Computed properties of HfCu (Cm)

The starting structure is that of CuZr (Cm), with Zr replaced by Hf.

How was it computed?
PBEsol: plane-wave DFT (VASP), gave the structure
PET-OMAD-S: machine-learned potential, relaxed for itself

Computing times, on virtual CPUs of a shared server
Method | k-points | One run
PBEsol (VASP) | 7×7×7 | 2.6 min on 4 CPUs
PET-OMAD-S | n/a | under 1 s on 1 CPU
One run is the wall time to compute the 8-atom cell from scratch, at fixed geometry with those k-points, plus any analysis of its bands, orbitals and charges, which differs between methods.

A machine-learned potential finds that this structure, once disturbed, distorts and gains at least 6 meV per atom. The density of states is a broadened average over interpolated bands, and can be 20% or more from the value at the Fermi level itself.

Where are the atoms?
The crystal is monoclinic (Cm). Its primitive cell in POSCAR format:
HfCu
1.0
3.2093 -4.0632 -0.012
3.2093 4.0632 -0.012
-1.1644 0 5.0254
Cu Hf
4 4
Direct
0.7156 0.7156 0.4555
0.304 0.304 0.4367
0.9468 0.447 0.147
0.447 0.9468 0.147
0.9086 0.9086 0.01
0.4086 0.4086 0.9717
0.2664 0.8265 0.5939
0.8265 0.2664 0.5939

What does the calculation predict?
Property | PBEsol | PET-OMAD-S
Formation energy (eV/atom) | −0.136 | −0.141
Volume per atom (Å³) | 16.37 | 16.42
Density of states at E_F (states/eV per atom) | 0.85 | n/a

It has no band gap in PBEsol.

What is known of its stability?
At 0 K, PET-OMAD-S finds it unstable, with imaginary vibration at the zone centre (down to 42i cm⁻¹).